Orthorhombic Ti2SO3 from first principles

Ti2SO3 was derived from SiO2 (P6222) by replacing Si by Ti, then relaxing it anew from the rutile structure, then replacing 25% of the O by S in an ordered pattern.

The geometry is from PBEsol (VASP, 520 eV cutoff) under symmetry constraints. Values from the machine-learned potential SevenNet-l3i5 follow a separate relaxation.

Computing times, on virtual CPUs of a shared server
Method | k-points | One run
PBEsol (VASP) | 8×8×13 | 3 min on 1 CPU
SevenNet-l3i5 | n/a | under 1 s on 1 CPU
One run is the wall time to compute the 6-atom cell from scratch, at fixed geometry with those k-points, plus any analysis of its bands, orbitals and charges, which differs between methods.

A machine-learned potential finds that this structure, once disturbed, distorts and gains at least 34 meV per atom. The formation energy's elemental references include the S8 molecule.

The crystal is orthorhombic (Amm2). Its primitive cell in extended XYZ format, in Å:
6
Lattice="4.9221 0.357 0 0.357 4.9221 0 0 0 3.0125" pbc="T T T"
S 3.717 3.717 0
O 1.224 4.051 1.506
O 1.572 1.572 0
O 4.051 1.224 1.506
Ti 2.464 2.464 1.506
Ti 0.17 0.17 0

Property | Method and value
Formation energy (eV/atom) | PBEsol gives −2.567, SevenNet-l3i5 gives −2.462
Volume per atom (Å³) | PBEsol gives 12.10, SevenNet-l3i5 gives 12.52
Bulk modulus (GPa) | SevenNet-l3i5 gives 141

It has no band gap in PBEsol.

At 0 K, SevenNet-l3i5 finds no imaginary vibration in a supercell of 48 atoms.